Computed properties of Ca4Pt4AlCd (Pmmn)

This crystal was built from Ca2Pt2Al (Immm) by making a 2 + 2 superlattice of Al and Cd (010) planes (on the ordered crystal's own axes).

The geometry is from r2SCAN (VASP, 450 eV cutoff) under symmetry constraints. Values from PBEsol (VASP) and the machine-learned potential PET-OMAD-S follow a separate relaxation.

Computing times, on virtual CPUs of a shared Intel Xeon server
Method | k-points | One run
r2SCAN (VASP) | 7×3×3 | not given
r2SCAN (GPAW) | 7×3×3 | 7.4 min on 8 CPUs
PBEsol (VASP) | 7×3×3 | not given
r2SCAN-L (VASP) | 7×3×3 | not given
PET-OMAD-S | n/a | under 1 s on 1 CPU
One run is the wall time to compute the 20-atom cell from scratch, at fixed geometry with those k-points, plus any analysis of its bands, orbitals and charges, which differs between methods.

The density of states is a broadened average over interpolated bands, and can be 20% or more from the value at the Fermi level itself.

Formation energy (eV/atom): r2SCAN gives −0.972, PBEsol gives −0.863, PET-OMAD-S gives −0.866
Volume per atom (Å³): r2SCAN gives 21.89, PBEsol gives 21.36, PET-OMAD-S gives 21.30
Bulk modulus (GPa): PET-OMAD-S gives 81
Density of states within 0.4 eV of E_F (states/eV per atom): r2SCAN gives 0.40, PBEsol gives 0.42

It has no band gap in r2SCAN, and the states at the Fermi level are mainly Pt d and Pt p.

At 0 K, PET-OMAD-S finds no imaginary vibration in a supercell of 40 atoms.

The crystal is orthorhombic (Pmmn). Its primitive cell in fractional coordinates:
a, b, c = 4.235, 8.824, 11.717 Å; α, β, γ = 90°, 90°, 90°
Cd 0.5 0 0.0015
Cd 0 0.5 0.2485
Al 0.5 0 0.4988
Al 0 0.5 0.7512
Ca 0 0.7025 0.9974
Ca 0 0.696 0.5027
Ca 0.5 0.2025 0.2526
Ca 0.5 0.196 0.7473
Ca 0 0.2975 0.9974
Ca 0 0.304 0.5027
Ca 0.5 0.7975 0.2526
Ca 0.5 0.804 0.7473
Pt 0 0 0.1486
Pt 0 0 0.6209
Pt 0.5 0.5 0.3972
Pt 0.5 0.5 0.8715
Pt 0.5 0.5 0.1014
Pt 0.5 0.5 0.6291
Pt 0 0 0.3785
Pt 0 0 0.8528